Relaxed structures: Ag2GeTe3

Biaxial strain was applied to Ag2GeTe3 in the (100) plane. Positive strain is tensile. Indices refer to the conventional cell of the ordered crystal (Cmc21). The atoms and the rest of the lattice relaxed, so that the only stress is the imposed one.

Ag2GeTe3 (Cmc21), -1.5% biaxial strain in the (100) plane, relaxed in HSE06 (VASP):
{"group": "Cmc2_1", "cell": {"a": 13.578, "b": 7.642, "c": 7.179}, "sites": [["Ag", "8b", 0.1624, 0.159, 0.4958], ["Ge", "4a", 0, 0.3387, 0.9751], ["Te", "4a", 0, 0.3378, 0.3495], ["Te", "8b", 0.16, 0.1873, 0.8795]]}

Ag2GeTe3 (Cmc21), -1.5% biaxial strain in the (100) plane, relaxed in PBEsol (VASP):
{"group": "Cmc2_1", "cell": {"a": 13.385, "b": 7.505, "c": 7.132}, "sites": [["Ag", "8b", 0.1641, 0.1616, 0.4961], ["Ge", "4a", 0, 0.3389, 0.9771], ["Te", "4a", 0, 0.3284, 0.3542], ["Te", "8b", 0.1627, 0.1827, 0.8759]]}

Ag2GeTe3 (Cmc21), -1.5% biaxial strain in the (100) plane, relaxed in r2SCAN (VASP):
{"group": "Cmc2_1", "cell": {"a": 13.527, "b": 7.601, "c": 7.206}, "sites": [["Ag", "8b", 0.1638, 0.1595, 0.4961], ["Ge", "4a", 0, 0.3402, 0.977], ["Te", "4a", 0, 0.3326, 0.3514], ["Te", "8b", 0.1606, 0.1864, 0.8774]]}

Ag2GeTe3 (Cmc21), -3% biaxial strain in the (100) plane, relaxed in HSE06 (VASP):
{"group": "Cmc2_1", "cell": {"a": 13.789, "b": 7.526, "c": 7.07}, "sites": [["Ag", "8b", 0.1634, 0.1545, 0.4928], ["Ge", "4a", 0, 0.3423, 0.9771], ["Te", "4a", 0, 0.3295, 0.3541], ["Te", "8b", 0.1594, 0.196, 0.8793]]}

Ag2GeTe3 (Cmc21), -3% biaxial strain in the (100) plane, relaxed in PBEsol (VASP):
{"group": "Cmc2_1", "cell": {"a": 13.608, "b": 7.391, "c": 7.023}, "sites": [["Ag", "8b", 0.1645, 0.154, 0.4934], ["Ge", "4a", 0, 0.3451, 0.9787], ["Te", "4a", 0, 0.3174, 0.3579], ["Te", "8b", 0.1624, 0.1949, 0.876]]}

Ag2GeTe3 (Cmc21), -3% biaxial strain in the (100) plane, relaxed in r2SCAN (VASP):
{"group": "Cmc2_1", "cell": {"a": 13.748, "b": 7.485, "c": 7.097}, "sites": [["Ag", "8b", 0.1642, 0.1541, 0.4933], ["Ge", "4a", 0, 0.3443, 0.9786], ["Te", "4a", 0, 0.3235, 0.3551], ["Te", "8b", 0.1602, 0.1962, 0.8775]]}

Ag2GeTe3 (Cmc21), -4.5% biaxial strain in the (100) plane, relaxed in HSE06 (VASP):
{"group": "Cmc2_1", "cell": {"a": 14.02, "b": 7.409, "c": 6.961}, "sites": [["Ag", "8b", 0.164, 0.1424, 0.4901], ["Ge", "4a", 0, 0.3495, 0.9803], ["Te", "4a", 0, 0.3171, 0.3593], ["Te", "8b", 0.1591, 0.2116, 0.8778]]}

Ag2GeTe3 (Cmc21), -4.5% biaxial strain in the (100) plane, relaxed in PBEsol (VASP):
{"group": "Cmc2_1", "cell": {"a": 13.835, "b": 7.276, "c": 6.915}, "sites": [["Ag", "8b", 0.1641, 0.1306, 0.4926], ["Ge", "4a", 0, 0.3587, 0.9831], ["Te", "4a", 0, 0.2981, 0.3625], ["Te", "8b", 0.163, 0.221, 0.8722]]}

Ag2GeTe3 (Cmc21), -4.5% biaxial strain in the (100) plane, relaxed in r2SCAN (VASP):
{"group": "Cmc2_1", "cell": {"a": 13.994, "b": 7.369, "c": 6.987}, "sites": [["Ag", "8b", 0.1641, 0.1362, 0.4921], ["Ge", "4a", 0, 0.3545, 0.9815], ["Te", "4a", 0, 0.3078, 0.3594], ["Te", "8b", 0.1605, 0.217, 0.8751]]}

Ag2GeTe3 (Cmc21), -4.5% biaxial strain in the (100) plane, other dimensions held, relaxed in HSE06 (VASP):
{"group": "Cmc2_1", "cell": {"a": 13.376, "b": 7.409, "c": 6.961}, "sites": [["Ag", "8b", 0.1618, 0.1327, 0.4944], ["Ge", "4a", 0, 0.3541, 0.9809], ["Te", "4a", 0, 0.317, 0.3564], ["Te", "8b", 0.1623, 0.2126, 0.8745]]}

Ag2GeTe3 (Cmc21), -4.5% biaxial strain in the (100) plane, other dimensions held, relaxed in PBEsol (VASP):
{"group": "Cmc2_1", "cell": {"a": 13.178, "b": 7.276, "c": 6.915}, "sites": [["Ag", "8b", 0.163, 0.1072, 0.499], ["Ge", "4a", 0, 0.372, 0.989], ["Te", "4a", 0, 0.2899, 0.3609], ["Te", "8b", 0.1651, 0.2339, 0.8637]]}

Ag2GeTe3 (Cmc21), -4.5% biaxial strain in the (100) plane, other dimensions held, relaxed in r2SCAN (VASP):
{"group": "Cmc2_1", "cell": {"a": 13.319, "b": 7.369, "c": 6.987}, "sites": [["Ag", "8b", 0.1624, 0.1225, 0.4971], ["Ge", "4a", 0, 0.3622, 0.9838], ["Te", "4a", 0, 0.3053, 0.3566], ["Te", "8b", 0.1631, 0.2211, 0.8703]]}
